La4Ag2CdGa (R-3m)

This crystal was modelled from La4Ag2InGa (R-3m) by replacing In by Cd.

How was it computed?
We optimised the atoms and lattice with plane-wave r2SCAN in VASP, keeping the symmetry. For comparison we relaxed it with PBEsol (VASP), the machine-learned potential PET-OMat-S and BEEF-vdW (VASP).

Computing times, on virtual CPUs of a shared Intel Xeon server
Method | k-points | One run
r2SCAN (VASP) | 8×8×8 | 5.1 min on 8 CPUs
PBEsol (VASP) | 8×8×8 | 2.9 min on 4 CPUs
BEEF-vdW (VASP) | 8×8×8 | 3.3 min on 6 CPUs
PET-OMat-S | n/a | under 1 s on 1 CPU
One run is the wall time to compute the 8-atom cell from scratch, at fixed geometry with those k-points, plus any analysis of its bands, orbitals and charges, which differs between methods.

BEEF-vdW is a GGA with nonlocal correlation for dispersion forces, fitted with surface chemistry in mind. The density of states is a broadened average over interpolated bands, and can be 20% or more from the value at the Fermi level itself.

Where are the atoms?
The crystal is trigonal (R-3m). Its primitive cell in extended XYZ format, in Å:
8
Lattice="-2.7083 4.691 0 2.7083 4.691 0 2.7083 -1.5637 -8.8899" pbc="T T T"
Ga 2.708 1.564 -4.445
Ag 0 3.127 -2.002
Ag 2.708 4.691 -6.888
Cd 0 0 0
La 0 3.127 -5.42
La 2.708 4.691 -3.47
La 2.708 1.564 -7.636
La 0 6.255 -1.254

What does the calculation predict?
Method | Formation energy (eV/atom) | Volume per atom (Å³) | Bulk modulus (GPa) | Density of states at E_F (states/eV per atom)
r2SCAN | −0.392 | 28.24 | n/a | 1.11
PBEsol | −0.327 | 26.83 | n/a | 1.18
PET-OMat-S | −0.367 | 28.46 | 48 | n/a
BEEF-vdW | n/a | 29.02 | n/a | 1.28

It has no band gap in r2SCAN, and the states at the Fermi level are mainly La d.

What is known of its stability?
At 0 K, PET-OMat-S finds a vibration that is very soft or unstable.